Crystal record: Mg3ZnHg2O6 (Pm)

This crystal was derived from Cd2HgO3 (R-3m) by replacing Cd by Zn, then replacing 75% of the Zn by Mg in an ordered pattern.

Method
HSE06: hybrid DFT (our DFT code), gave the structure
r2SCAN: meta-GGA DFT (our DFT code), relaxed for itself
SevenNet-l3i5+D3(BJ): machine-learned potential, relaxed for itself

Computing times, on virtual CPUs of a shared AMD EPYC server
Method | k-points | One run
HSE06 (our DFT code) | 5×3×2 | 91 s on 1 CPU
r2SCAN (our DFT code) | 8×5×3 | 96 s on 1 CPU
r2SCAN+D3(BJ)-ATM (our DFT code) | 8×5×3 | 57 s on 1 CPU
SevenNet-l3i5+D3(BJ) | n/a | under 1 s on 1 CPU
One run is the wall time to compute the 12-atom cell from scratch, at fixed geometry with those k-points, plus any analysis of its bands, orbitals and charges, which differs between methods. Semilocal runs correct the energies, forces and stresses of HSE06 (our DFT code) for a coarse k-mesh, and a single run's time leaves them out.

Spin-orbit coupling is left out of the properties listed below, though the crystal holds Hg. The HSE06 k-mesh is coarse, which can put its gap about 0.05 eV off.

Structure
The crystal is monoclinic (Pm). Its primitive cell in POSCAR format:
Mg3ZnHg2O6
1.0
-1.5627 -2.7067 0
-4.6861 2.7055 0.0029
1.566 -0.9041 -8.4404
O Mg Zn Hg
6 3 1 2
Direct
0.5 0.9961 0.4978
0 0.5037 0.4987
0 0.9199 0.7683
0.5 0.4252 0.7675
0 0.0783 0.2339
0.5 0.5769 0.233
0 0.7853 0.3558
0.5 0.286 0.3583
0.5 0.7152 0.6429
0 0.2134 0.6422
0 0.0001 0.0011
0.5 0.5001 0.0004

Mg has 6 O at 2.08 to 2.17 Å; Zn has 6 O at 2.10 to 2.20 Å.

Properties
Property | HSE06 | r2SCAN | SevenNet-l3i5+D3(BJ)
Band gap (eV) | 2.63 | 1.74 | n/a
Formation energy (eV/atom) | −1.692 | −1.856 | −1.729
Volume per atom (Å³) | 11.89 | 11.84 | 12.00

In HSE06 the gap is indirect. Local-orbital PBEsol in the program SIESTA has no result, as it relaxes the crystal to another structure.

Stability
At 0 K, HSE06 finds no imaginary vibration at the zone centre, though SevenNet-l3i5+D3(BJ) finds it unstable against strain.